Relaxed structures: CoAgCu2

Films of CoAgCu2 with (11-20) faces were cut to different thicknesses. Each has the bulk's composition, and bare surfaces. The in-plane lattice was held at the bulk's, and all atoms relaxed.

The (11-20) surface of CoAgCu2 (P-6m2), 3.9 Å film, spin-polarized, relaxed in PBEsol:
12
Lattice="8.5163 0 0 0 4.5321 0 0 0 15.6096" pbc="T T F"
Ag 4.258 3.74 6.323
Cu 2.002 0.727 6.619
Cu 6.514 0.727 6.619
Co 0 3.879 6.759
Ag 4.258 1.469 7.805
Co 0 1.606 7.805
Cu 2.098 2.987 7.805
Cu 6.418 2.987 7.805
Co 0 3.879 8.85
Cu 2.002 0.727 8.99
Cu 6.514 0.727 8.99
Ag 4.258 3.74 9.286

The (11-20) surface of CoAgCu2 (P-6m2), 5.2 Å film, spin-polarized, relaxed in PBEsol:
16
Lattice="8.5163 0 0 0 4.5321 0 0 0 16.9145" pbc="T T F"
Ag 4.258 3.757 6.275
Cu 2.011 0.702 6.708
Cu 6.505 0.702 6.708
Co 0 3.914 6.904
Ag 4.258 1.488 7.7
Cu 2.071 2.98 7.733
Cu 6.446 2.98 7.733
Co 0 1.605 7.786
Co 0 3.871 9.128
Cu 2.071 0.714 9.182
Cu 6.446 0.714 9.182
Ag 4.258 3.754 9.215
Co 0 1.648 10.011
Cu 2.011 2.968 10.206
Cu 6.505 2.968 10.206
Ag 4.258 1.491 10.639

The (11-20) surface of CoAgCu2 (P-6m2), 6.5 Å film, spin-polarized, relaxed in PBEsol:
20
Lattice="8.5163 0 0 0 4.5321 0 0 0 18.2193" pbc="T T F"
Ag 4.258 3.77 6.216
Cu 1.985 0.708 6.689
Cu 6.532 0.708 6.689
Co 0 3.901 6.909
Ag 4.258 1.497 7.639
Cu 2.069 2.982 7.8
Cu 6.447 2.982 7.8
Co 0 1.598 7.889
Cu 2.023 0.753 9.11
Cu 6.493 0.753 9.11
Co 0 3.766 9.11
Ag 4.258 3.761 9.11
Co 0 1.598 10.33
Cu 2.069 2.982 10.419
Cu 6.447 2.982 10.419
Ag 4.258 1.497 10.581
Co 0 3.901 11.31
Cu 1.985 0.708 11.53
Cu 6.532 0.708 11.53
Ag 4.258 3.77 12.003

The (11-20) surface of CoAgCu2 (P-6m2), 7.8 Å film, spin-polarized, relaxed in PBEsol:
24
Lattice="8.5163 0 0 0 4.5321 0 0 0 19.5241" pbc="T T F"
Ag 4.258 3.79 6.186
Cu 1.987 0.684 6.734
Cu 6.529 0.684 6.734
Co 0 3.897 6.999
Ag 4.258 1.52 7.583
Cu 2.063 2.963 7.818
Cu 6.454 2.963 7.818
Co 0 1.601 7.901
Ag 4.258 3.783 9.05
Cu 2.03 0.748 9.161
Cu 6.486 0.748 9.161
Co 0 3.812 9.22
Co 0 1.546 10.304
Cu 2.03 3.014 10.363
Cu 6.486 3.014 10.363
Ag 4.258 1.516 10.474
Co 0 3.867 11.623
Cu 2.063 0.697 11.707
Cu 6.454 0.697 11.707
Ag 4.258 3.786 11.942
Co 0 1.631 12.525
Cu 1.987 2.95 12.79
Cu 6.529 2.95 12.79
Ag 4.258 1.524 13.338
